Relaxed structures from a DFT study of interstitial Li in ZnO (P63mc)

They can include metastable forms, forms that only their symmetry keeps from distorting, and reference structures, such as a clean host or a free molecule. Many lattices were held, and may come from another functional.

A supercell with the defect (1 Li, 36 O and 36 Zn atoms, charge +1), relaxed in r2SCAN:
73
Lattice="9.7223 0 0 4.8612 8.4198 0 0 0 10.4402" pbc="T T T"
Zn 6.485 1.886 0.01
Zn 9.715 7.479 0.01
Zn 12.977 7.48 0.009
Li 1.621 2.807 1.235
O 3.167 1.911 1.943
O 9.792 1.911 1.943
O 11.34 4.593 1.943
O 6.479 1.868 1.984
O 4.875 4.685 1.978
O 8.083 4.685 1.978
O 6.479 7.463 1.978
O 9.721 7.483 1.984
O 12.959 7.483 1.984
Zn 4.83 0.949 2.589
Zn 8.126 0.949 2.589
Zn 6.478 3.739 2.622
Zn 4.857 6.546 2.623
Zn 8.099 6.546 2.623
Zn 11.339 6.514 2.589
Zn 1.618 0.834 2.707
Zn 3.323 3.789 2.707
Zn 9.633 3.789 2.707
O 1.623 0.933 4.643
O 4.849 0.946 4.565
O 8.12 0.947 4.565
O 3.248 3.747 4.644
O 9.721 3.747 4.644
O 6.484 3.753 4.595
O 4.871 6.547 4.596
O 8.097 6.547 4.596
O 11.345 6.533 4.565
Zn 6.485 1.872 5.184
Zn 9.727 7.488 5.184
Zn 12.965 7.488 5.184
Zn 3.252 1.87 5.261
Zn 9.719 1.87 5.261
Zn 4.881 4.69 5.261
Zn 8.089 4.69 5.261
Zn 11.346 4.689 5.261
Zn 6.485 7.469 5.261
O 3.241 1.868 7.239
O 6.479 1.878 7.165
O 9.718 1.868 7.239
O 4.856 4.674 7.234
O 8.102 4.674 7.234
O 11.34 4.678 7.24
O 6.479 7.485 7.234
O 9.712 7.478 7.165
O 12.968 7.478 7.165
Zn 1.617 0.931 7.85
Zn 4.882 0.919 7.782
Zn 8.075 0.919 7.782
Zn 6.478 3.731 7.837
Zn 9.718 3.74 7.85
Zn 4.85 6.55 7.836
Zn 8.106 6.55 7.836
Zn 11.339 6.575 7.782
Zn 3.239 3.74 7.85
O 4.922 0.903 9.771
O 8.047 0.904 9.771
O 6.484 3.743 9.818
O 8.105 6.55 9.818
O 4.863 6.55 9.818
O 11.345 6.616 9.771
O 1.623 0.971 9.857
O 3.212 3.725 9.858
O 9.756 3.725 9.857
Zn 3.351 1.811 10.337
Zn 9.62 1.811 10.337
Zn 11.346 4.802 10.336
Zn 4.862 4.678 10.438
Zn 8.108 4.678 10.438
Zn 6.485 7.488 10.438

A supercell with the defect (1 Li, 96 O and 96 Zn atoms, charge +1), relaxed in r2SCAN:
193
Lattice="12.9631 0 0 6.4815 11.2264 0 0 0 15.6603" pbc="T T T"
Zn 6.512 1.88 0.001
Zn 9.693 1.88 0.001
Zn 12.942 7.507 0.001
Zn 16.226 7.507 0.001
Zn 11.352 10.261 0.001
Zn 17.817 10.261 0.001
Li 1.619 2.805 1.209
O 3.163 1.915 1.933
O 13.039 1.915 1.933
O 14.583 4.588 1.933
O 6.465 1.87 1.98
O 9.737 1.87 1.98
O 4.884 4.691 1.978
O 8.101 4.679 1.972
O 11.319 4.691 1.978
O 6.482 7.482 1.972
O 9.72 7.483 1.972
O 12.97 7.471 1.98
O 16.195 7.47 1.98
O 8.101 10.263 1.978
O 11.334 10.303 1.98
O 14.583 10.29 1.975
O 17.831 10.304 1.98
Zn 8.101 0.934 2.606
Zn 4.824 0.955 2.59
Zn 11.377 0.955 2.591
Zn 6.498 3.741 2.617
Zn 9.703 3.741 2.616
Zn 8.101 6.548 2.61
Zn 14.582 6.506 2.59
Zn 4.868 6.564 2.617
Zn 11.333 6.564 2.616
Zn 6.471 9.339 2.617
Zn 9.731 9.339 2.617
Zn 12.963 9.355 2.606
Zn 16.203 9.355 2.606
Zn 1.619 0.832 2.698
Zn 3.329 3.793 2.698
Zn 12.873 3.792 2.698
O 1.621 0.932 4.634
O 4.845 0.945 4.568
O 8.103 0.939 4.583
O 11.361 0.946 4.568
O 3.245 3.745 4.634
O 6.48 3.743 4.593
O 9.725 3.743 4.592
O 12.96 3.745 4.633
O 4.861 6.547 4.592
O 8.103 6.549 4.588
O 11.344 6.547 4.592
O 14.584 6.529 4.568
O 6.484 9.357 4.592
O 9.722 9.357 4.592
O 12.961 9.354 4.583
O 16.208 9.354 4.583
Zn 6.477 1.867 5.214
Zn 9.729 1.867 5.214
Zn 8.103 4.679 5.225
Zn 6.483 7.484 5.225
Zn 9.723 7.484 5.225
Zn 12.97 7.482 5.214
Zn 16.198 7.482 5.214
Zn 11.345 10.298 5.214
Zn 14.585 10.291 5.209
Zn 17.824 10.298 5.215
Zn 3.248 1.868 5.262
Zn 12.959 1.868 5.263
Zn 4.881 4.689 5.253
Zn 11.325 4.689 5.253
Zn 14.585 4.685 5.262
Zn 8.103 10.269 5.253
O 3.239 1.871 7.23
O 6.476 1.87 7.194
O 9.727 1.87 7.194
O 12.964 1.871 7.231
O 4.859 4.676 7.222
O 8.102 4.677 7.202
O 11.344 4.676 7.222
O 14.583 4.675 7.23
O 6.481 7.484 7.202
O 9.722 7.484 7.202
O 12.966 7.48 7.194
O 16.2 7.48 7.194
O 8.102 10.292 7.222
O 11.341 10.295 7.194
O 14.583 10.29 7.187
O 17.826 10.295 7.194
Zn 4.865 0.932 7.844
Zn 8.102 0.934 7.814
Zn 11.338 0.932 7.844
Zn 6.485 3.738 7.835
Zn 9.718 3.738 7.835
Zn 8.101 6.548 7.833
Zn 4.859 6.553 7.835
Zn 11.343 6.553 7.835
Zn 14.583 6.553 7.844
Zn 6.476 9.353 7.835
Zn 9.726 9.353 7.835
Zn 12.964 9.355 7.815
Zn 16.203 9.355 7.814
Zn 1.62 0.933 7.861
Zn 3.242 3.743 7.86
Zn 12.96 3.743 7.86
O 1.621 0.938 9.842
O 4.861 0.936 9.825
O 8.103 0.934 9.795
O 11.345 0.937 9.825
O 3.24 3.742 9.841
O 6.482 3.746 9.815
O 9.723 3.746 9.814
O 12.965 3.742 9.841
O 4.864 6.547 9.814
O 8.102 6.549 9.813
O 11.341 6.547 9.814
O 14.584 6.548 9.824
O 6.485 9.354 9.815
O 9.72 9.354 9.815
O 12.965 9.357 9.795
O 16.203 9.357 9.795
Zn 6.491 1.874 10.427
Zn 9.715 1.874 10.427
Zn 4.866 4.681 10.448
Zn 8.103 4.68 10.44
Zn 11.34 4.681 10.448
Zn 6.484 7.484 10.44
Zn 9.721 7.484 10.44
Zn 12.958 7.491 10.427
Zn 16.211 7.491 10.427
Zn 8.103 10.287 10.449
Zn 11.346 10.283 10.427
Zn 14.585 10.292 10.425
Zn 17.823 10.283 10.427
Zn 3.244 1.87 10.459
Zn 12.962 1.87 10.46
Zn 14.584 4.681 10.459
O 6.492 1.878 12.409
O 9.71 1.878 12.408
O 4.856 4.675 12.437
O 8.101 4.678 12.423
O 11.346 4.675 12.437
O 6.482 7.483 12.423
O 9.72 7.483 12.423
O 12.95 7.49 12.409
O 16.214 7.49 12.409
O 8.101 10.295 12.437
O 11.342 10.277 12.409
O 14.583 10.291 12.408
O 17.824 10.277 12.409
O 3.246 1.867 12.455
O 12.956 1.867 12.455
O 14.583 4.684 12.455
Zn 4.89 0.917 13.001
Zn 8.101 0.931 13.039
Zn 11.311 0.918 13
Zn 6.484 3.742 13.045
Zn 9.718 3.742 13.045
Zn 8.101 6.548 13.044
Zn 4.862 6.551 13.045
Zn 11.339 6.551 13.045
Zn 14.582 6.582 13.001
Zn 6.479 9.351 13.045
Zn 9.723 9.351 13.045
Zn 12.966 9.357 13.039
Zn 16.199 9.357 13.039
Zn 1.62 0.932 13.056
Zn 3.243 3.743 13.056
Zn 12.96 3.743 13.056
O 4.934 0.894 14.995
O 8.102 0.93 15.021
O 11.27 0.894 14.994
O 6.475 3.743 15.031
O 9.73 3.743 15.031
O 4.858 6.543 15.031
O 8.102 6.549 15.027
O 11.346 6.543 15.031
O 14.584 6.633 14.995
O 6.486 9.361 15.031
O 9.719 9.361 15.031
O 12.969 9.359 15.021
O 16.199 9.359 15.021
O 1.621 0.976 15.072
O 3.207 3.723 15.071
O 12.998 3.722 15.072
Zn 3.359 1.804 15.547
Zn 12.845 1.803 15.546
Zn 14.584 4.813 15.547
Zn 4.858 4.676 15.657
Zn 8.103 4.682 15.651
Zn 11.348 4.676 15.657
Zn 6.485 7.483 15.651
Zn 9.72 7.483 15.651
Zn 8.103 10.296 15.657
Zn 14.584 10.292 15.655

A supercell with the defect (1 Li, 36 O and 36 Zn atoms, charge +1), relaxed in HSE06 with r2SCAN's correction to the forces for the k-mesh:
73
Lattice="9.7644 0 0 4.8822 8.4562 0 0 0 10.4873" pbc="T T T"
Zn 6.512 1.891 0.003
Zn 9.757 7.512 0.003
Zn 13.031 7.513 0.003
Li 1.629 2.82 1.279
O 3.178 1.921 1.955
O 6.509 1.878 1.99
O 9.839 1.922 1.956
O 11.39 4.61 1.955
O 4.896 4.705 1.988
O 8.12 4.705 1.988
O 6.508 7.497 1.988
O 9.763 7.515 1.99
O 13.018 7.516 1.99
Zn 4.857 0.951 2.601
Zn 8.159 0.951 2.601
Zn 6.507 3.756 2.632
Zn 11.39 6.549 2.601
Zn 4.88 6.575 2.632
Zn 8.135 6.575 2.632
Zn 1.627 0.836 2.72
Zn 3.341 3.807 2.72
Zn 9.675 3.808 2.72
O 4.87 0.95 4.585
O 8.154 0.949 4.585
O 6.512 3.767 4.616
O 4.891 6.575 4.616
O 8.133 6.575 4.616
O 11.394 6.562 4.585
O 1.629 0.935 4.663
O 3.262 3.763 4.663
O 9.761 3.763 4.664
Zn 6.513 1.88 5.211
Zn 9.768 7.519 5.21
Zn 13.021 7.519 5.211
Zn 3.264 1.877 5.282
Zn 9.76 1.877 5.281
Zn 4.901 4.709 5.282
Zn 8.123 4.709 5.282
Zn 11.394 4.708 5.282
Zn 6.512 7.499 5.282
O 6.508 1.884 7.201
O 9.757 7.512 7.201
O 13.023 7.512 7.201
O 3.255 1.876 7.269
O 9.76 1.876 7.268
O 4.878 4.695 7.264
O 8.136 4.695 7.264
O 11.389 4.699 7.269
O 6.507 7.516 7.264
Zn 4.902 0.925 7.821
Zn 8.112 0.925 7.822
Zn 11.389 6.6 7.821
Zn 1.624 0.934 7.88
Zn 6.507 3.748 7.87
Zn 3.253 3.757 7.88
Zn 9.759 3.757 7.88
Zn 4.872 6.578 7.87
Zn 8.141 6.579 7.87
O 4.932 0.913 9.821
O 8.092 0.913 9.822
O 11.394 6.633 9.821
O 1.629 0.97 9.896
O 3.229 3.744 9.897
O 9.792 3.744 9.896
O 6.511 3.758 9.862
O 4.882 6.578 9.862
O 8.139 6.578 9.862
Zn 3.352 1.826 10.386
Zn 9.673 1.826 10.388
Zn 11.394 4.809 10.386
Zn 4.884 4.699 10.484
Zn 8.139 4.699 10.485
Zn 6.512 7.518 10.485

A supercell with the defect (1 Li, 36 O and 36 Zn atoms, charge +1), relaxed in PBEsol with r2SCAN's correction to the forces for the k-mesh:
73
Lattice="9.708 0 0 4.854 8.4074 0 0 0 10.449" pbc="T T T"
Zn 6.476 1.884 0.011
Zn 4.856 4.672 -0.001
Zn 8.096 4.672 -0.001
Zn 6.476 7.478 -0.001
Zn 9.699 7.468 0.011
Zn 12.96 7.469 0.011
Li 1.617 2.802 1.239
O 3.166 1.906 1.946
O 9.774 1.905 1.946
O 11.324 4.59 1.946
O 6.47 1.864 1.983
O 4.869 4.679 1.977
O 8.071 4.678 1.977
O 6.47 7.451 1.977
O 9.707 7.472 1.983
O 12.94 7.472 1.983
Zn 4.823 0.947 2.593
Zn 8.115 0.947 2.593
Zn 6.469 3.732 2.626
Zn 4.85 6.537 2.626
Zn 8.087 6.536 2.626
Zn 11.322 6.505 2.593
Zn 1.616 0.83 2.713
Zn 3.32 3.784 2.713
Zn 9.618 3.785 2.713
O 1.621 0.932 4.647
O 4.843 0.946 4.567
O 8.108 0.945 4.568
O 3.243 3.742 4.647
O 6.475 3.748 4.597
O 9.707 3.742 4.647
O 4.865 6.537 4.597
O 8.086 6.537 4.598
O 11.33 6.525 4.568
Zn 6.476 1.87 5.19
Zn 9.714 7.478 5.19
Zn 12.947 7.477 5.19
Zn 3.248 1.867 5.267
Zn 9.705 1.867 5.267
Zn 4.875 4.683 5.266
Zn 8.079 4.683 5.267
Zn 11.33 4.683 5.267
Zn 6.477 7.458 5.267
O 3.234 1.865 7.242
O 6.468 1.875 7.168
O 9.703 1.864 7.242
O 4.847 4.666 7.237
O 8.09 4.666 7.238
O 11.322 4.669 7.242
O 6.469 7.474 7.238
O 9.697 7.466 7.168
O 12.949 7.466 7.169
Zn 4.873 0.917 7.789
Zn 8.062 0.917 7.789
Zn 6.467 3.725 7.844
Zn 4.843 6.539 7.844
Zn 8.093 6.539 7.844
Zn 11.322 6.562 7.788
Zn 1.614 0.929 7.861
Zn 3.232 3.733 7.861
Zn 9.703 3.733 7.861
O 4.915 0.902 9.775
O 8.034 0.902 9.775
O 6.475 3.739 9.823
O 4.857 6.541 9.823
O 8.092 6.54 9.823
O 11.329 6.608 9.775
O 1.621 0.97 9.865
O 3.209 3.721 9.865
O 9.741 3.721 9.865
Zn 3.348 1.808 10.351
Zn 9.603 1.807 10.351
Zn 11.33 4.799 10.351
